Relaxed structures: Ti

In pure Ti, one Ti atom in 36 was replaced by Hf or Ta. All runs used one cell of 36 atoms, in which the atoms and the lattice relaxed.

Hf substituting for Ti in Ti (P63/mmc), 1 in 36, relaxed in PBE:
{"group": "P-6m2", "cell": {"a": 8.839, "c": 9.333}, "sites": [["Hf", "1a", 0, 0, 0], ["Ti", "1b", 0, 0, 0.5], ["Ti", "1c", "1/3", "2/3", 0], ["Ti", "1d", "1/3", "2/3", 0.5], ["Ti", "1e", "2/3", "1/3", 0], ["Ti", "1f", "2/3", "1/3", 0.5], ["Ti", "6l", 0.0019, 0.3379, 0], ["Ti", "6m", 0.3343, 0.0011, 0.5], ["Ti", "6n", 0.1108, 0.5554, 0.2513], ["Ti", "6n", 0.1131, 0.2263, 0.2533], ["Ti", "6n", 0.444, 0.222, 0.2496]]}

Ta substituting for Ti in Ti (P63/mmc), 1 in 36, relaxed in PBE:
{"group": "P-6m2", "cell": {"a": 8.813, "c": 9.327}, "sites": [["Ta", "1a", 0, 0, 0], ["Ti", "1b", 0, 0, 0.5], ["Ti", "1c", "1/3", "2/3", 0], ["Ti", "1d", "1/3", "2/3", 0.5], ["Ti", "1e", "2/3", "1/3", 0], ["Ti", "1f", "2/3", "1/3", 0.5], ["Ti", "6l", 0.0008, 0.334, 0], ["Ti", "6m", 0.3343, 0.0006, 0.5], ["Ti", "6n", 0.1112, 0.2223, 0.2514], ["Ti", "6n", 0.1113, 0.5557, 0.25], ["Ti", "6n", 0.445, 0.2225, 0.2498]]}
